Crystal record: Sn2CuO3 (Cmm2)

This crystal was derived from Sn2ZnO3 (Cmm2; itself made from SnO by substitution) by replacing Zn by Cu.

How was it computed?
r2SCAN: meta-GGA DFT (VASP), gave the structure
LDA: plane-wave DFT (VASP), relaxed for itself
SevenNet-0: machine-learned potential, relaxed for itself

Computing times, on virtual CPUs of a shared server
Method | k-points | One run
r2SCAN (VASP) | 6×6×7 | not given
r2SCAN (GPAW) | 6×6×7 | 10 min on 8 CPUs
LDA (VASP) | 6×6×7 | not given
rSCAN (VASP) | 6×6×7 | not given
SevenNet-0 | n/a | under 1 s on 1 CPU
One run is the wall time to compute the 12-atom cell from scratch, at fixed geometry with those k-points, plus any analysis of its bands, orbitals and charges, which differs between methods.

The density of states is a broadened average over interpolated bands, and can be 20% or more from the value at the Fermi level itself.

What does the calculation predict?
Method | Formation energy (eV/atom) | Volume per atom (Å³) | Bulk modulus (GPa) | Density of states within 0.4 eV of E_F (states/eV per atom)
r2SCAN | −1.091 | 17.19 | n/a | 0.24
LDA | −1.241 | 15.87 | n/a | 0.25
SevenNet-0 | −1.054 | 17.89 | 28 | n/a

It has no band gap in r2SCAN, and the states at the Fermi level are mainly Cu d and O p. Local-orbital RPBE in the program SIESTA has no result, as it relaxes the crystal to another structure.

What is known of its stability?
At 0 K, SevenNet-0 finds no imaginary vibration in a supercell of 24 atoms.

Where are the atoms?
The crystal is orthorhombic (Cmm2). Its primitive cell in extended XYZ format, in Å:
12
Lattice="2.6893 -8.0666 0 2.6893 8.0666 0 0 0 4.7546" pbc="T T T"
O 4.024 -1.329 4.624
O 4.024 1.329 4.624
O 1.345 -4.033 4.613
O 1.354 -1.329 4.624
O 1.354 1.329 4.624
O 1.345 4.033 4.613
Cu 2.689 5.36 4.282
Cu 2.689 -5.36 4.282
Sn 2.689 0 3.464
Sn 0 0 1.002
Sn 2.689 -2.656 1.019
Sn 2.689 2.656 1.019